Relaxed structures: Ta2W2Ir

In Ta2W2Ir, a fraction x of the W atoms was replaced by Nb. Every composition used one cell of 10 atoms with 4 of these sites, and the atoms and the lattice relaxed.

Ta4NbW3Ir2 (Amm2), relaxed in PBEsol (doubtful: it relaxed to a cell whose proportions differ from the given one's by over 8%):
{"group": "Amm2", "cell": {"a": 4.559, "b": 4.56, "c": 15.684}, "sites": [["Ir", "2a", 0, 0, 0.9987], ["Ir", "2b", 0.5, 0, 0.5019], ["Nb", "2a", 0, 0, 0.7981], ["Ta", "2a", 0, 0, 0.4019], ["Ta", "2a", 0, 0, 0.5988], ["Ta", "2b", 0.5, 0, 0.0994], ["Ta", "2b", 0.5, 0, 0.9023], ["W", "2a", 0, 0, 0.2001], ["W", "2b", 0.5, 0, 0.2984], ["W", "2b", 0.5, 0, 0.7006]]}

Ta4NbW3Ir2 (Amm2), relaxed in HSE06:
{"group": "Amm2", "cell": {"a": 4.565, "b": 4.568, "c": 15.813}, "sites": [["Ir", "2a", 0, 0, 0.996], ["Ir", "2b", 0.5, 0, 0.5048], ["Nb", "2a", 0, 0, 0.7972], ["Ta", "2a", 0, 0, 0.4012], ["Ta", "2a", 0, 0, 0.5991], ["Ta", "2b", 0.5, 0, 0.1001], ["Ta", "2b", 0.5, 0, 0.9022], ["W", "2a", 0, 0, 0.1994], ["W", "2b", 0.5, 0, 0.299], ["W", "2b", 0.5, 0, 0.701]]}

Ta2NbWIr (Fmm2), relaxed in r2SCAN:
{"group": "Fmm2", "cell": {"a": 4.591, "b": 4.593, "c": 15.916}, "sites": [["Ir", "4a", 0, 0, 0.0005], ["Nb", "4a", 0, 0, 0.7974], ["Ta", "4a", 0, 0, 0.4039], ["Ta", "4a", 0, 0, 0.5996], ["W", "4a", 0, 0, 0.1986]]}

Ta2NbWIr (started in Fmm2), relaxed in PBEsol (doubtful: it relaxed to a cell whose proportions differ from the given one's by over 8%):
{"group": "I4mm", "cell": {"a": 3.232, "c": 15.79}, "sites": [["Ir", "2a", 0, 0, 0.0004], ["Nb", "2a", 0, 0, 0.7975], ["Ta", "2a", 0, 0, 0.4038], ["Ta", "2a", 0, 0, 0.5993], ["W", "2a", 0, 0, 0.199]]}

Ta2NbWIr (started in Fmm2), relaxed in HSE06:
{"group": "I4mm", "cell": {"a": 3.238, "c": 15.922}, "sites": [["Ir", "2a", 0, 0, 0.0006], ["Nb", "2a", 0, 0, 0.7972], ["Ta", "2a", 0, 0, 0.4036], ["Ta", "2a", 0, 0, 0.6], ["W", "2a", 0, 0, 0.1986]]}

Ta4Nb3WIr2 (Amm2), relaxed in PBEsol (doubtful: it relaxed to a cell whose proportions differ from the given one's by over 8%):
{"group": "Amm2", "cell": {"a": 4.588, "b": 4.589, "c": 15.818}, "sites": [["Ir", "2a", 0, 0, 0.9997], ["Ir", "2b", 0.5, 0, 0.5005], ["Nb", "2a", 0, 0, 0.7981], ["Nb", "2b", 0.5, 0, 0.2982], ["Nb", "2b", 0.5, 0, 0.7], ["Ta", "2a", 0, 0, 0.4035], ["Ta", "2a", 0, 0, 0.5981], ["Ta", "2b", 0.5, 0, 0.0982], ["Ta", "2b", 0.5, 0, 0.9042], ["W", "2a", 0, 0, 0.1996]]}

Ta4Nb3WIr2 (Amm2), relaxed in HSE06:
{"group": "Amm2", "cell": {"a": 4.592, "b": 4.592, "c": 15.988}, "sites": [["Ir", "2a", 0, 0, 0.0004], ["Ir", "2b", 0.5, 0, 0.4994], ["Nb", "2a", 0, 0, 0.2024], ["Nb", "2b", 0.5, 0, 0.3002], ["Nb", "2b", 0.5, 0, 0.7022], ["Ta", "2a", 0, 0, 0.4011], ["Ta", "2a", 0, 0, 0.5966], ["Ta", "2b", 0.5, 0, 0.0961], ["Ta", "2b", 0.5, 0, 0.9011], ["W", "2a", 0, 0, 0.8006]]}

Ta2Nb2Ir (Fmmm), relaxed in r2SCAN:
{"group": "Fmmm", "cell": {"a": 4.624, "b": 4.625, "c": 16.058}, "sites": [["Ir", "4a", 0, 0, 0], ["Nb", "8i", 0, 0, 0.2004], ["Ta", "8i", 0, 0, 0.4037]]}

Ta2Nb2Ir (Fmmm), relaxed in PBEsol (doubtful: it relaxed to a cell whose proportions differ from the given one's by over 8%):
{"group": "Fmmm", "cell": {"a": 4.601, "b": 4.602, "c": 15.895}, "sites": [["Ir", "4a", 0, 0, 0], ["Nb", "8i", 0, 0, 0.2005], ["Ta", "8i", 0, 0, 0.4036]]}

Ta2Nb2Ir (Fmmm), relaxed in HSE06:
{"group": "Fmmm", "cell": {"a": 4.604, "b": 4.605, "c": 16.094}, "sites": [["Ir", "4a", 0, 0, 0], ["Nb", "8i", 0, 0, 0.2006], ["Ta", "8i", 0, 0, 0.4031]]}
